Monoclinic Ni3PdPt4Sn4 from first principles

This crystal was derived from PdPtSn (P21/m) by replacing 75% of the Pd by Ni in an ordered pattern.

How was it computed?
The geometry is from r2SCAN (VASP, 450 eV cutoff) under symmetry constraints. Values from PBEsol (VASP) and the machine-learned potential PET-OMat-S follow a separate relaxation.

Computing times, on virtual CPUs of a shared Intel Xeon server
Method | k-points | One run
r2SCAN (VASP) | 6×6×5 | not given
r2SCAN (GPAW) | 6×6×5 | 8.9 min on 8 CPUs
PBEsol (VASP) | 6×6×5 | not given
PET-OMat-S | n/a | under 1 s on 1 CPU
One run is the wall time to compute the 12-atom cell from scratch, at fixed geometry with those k-points, plus any analysis of its bands, orbitals and charges, which differs between methods.

The properties listed below are for a state with no moment on Ni. The density of states is a broadened average over interpolated bands, and can be 20% or more from the value at the Fermi level itself.

Where are the atoms?
The crystal is monoclinic (Cm). Its primitive cell in POSCAR format:
Ni3PdPt4Sn4
1.0
-4.0297 3.8729 -0.0287
-4.0297 -3.8729 -0.0287
3.0572 0 6.3472
Ni Pd Sn Pt
3 1 4 4
Direct
0.3801 0.6279 0.1692
0.8779 0.1301 0.1692
0.1178 0.8678 0.8219
0.6208 0.3708 0.8496
0.6201 0.8565 0.7995
0.1065 0.3701 0.7995
0.9002 0.6502 0.2111
0.3784 0.1284 0.1926
0.2523 0.5001 0.5015
0.7501 0.0023 0.5015
0.2514 0.0014 0.4996
0.7444 0.4944 0.4848

What does the calculation predict?
Formation energy (eV/atom): r2SCAN gives −0.261, PBEsol gives −0.308, PET-OMat-S gives −0.279
Volume per atom (Å³): r2SCAN gives 16.45, PBEsol gives 16.06, PET-OMat-S gives 16.77
Bulk modulus (GPa): PET-OMat-S gives 120
Density of states within 0.4 eV of E_F (states/eV per atom): r2SCAN gives 0.44, PBEsol gives 0.48

It has no band gap in r2SCAN, and the states at the Fermi level are mainly Ni d and Pt d.

What is known of its stability?
At 0 K, PET-OMat-S finds no imaginary vibration in a supercell of 48 atoms. Its r2SCAN energy of mixing from PdPtSn and NiPtSn in the P21/m structure is +33 meV/atom.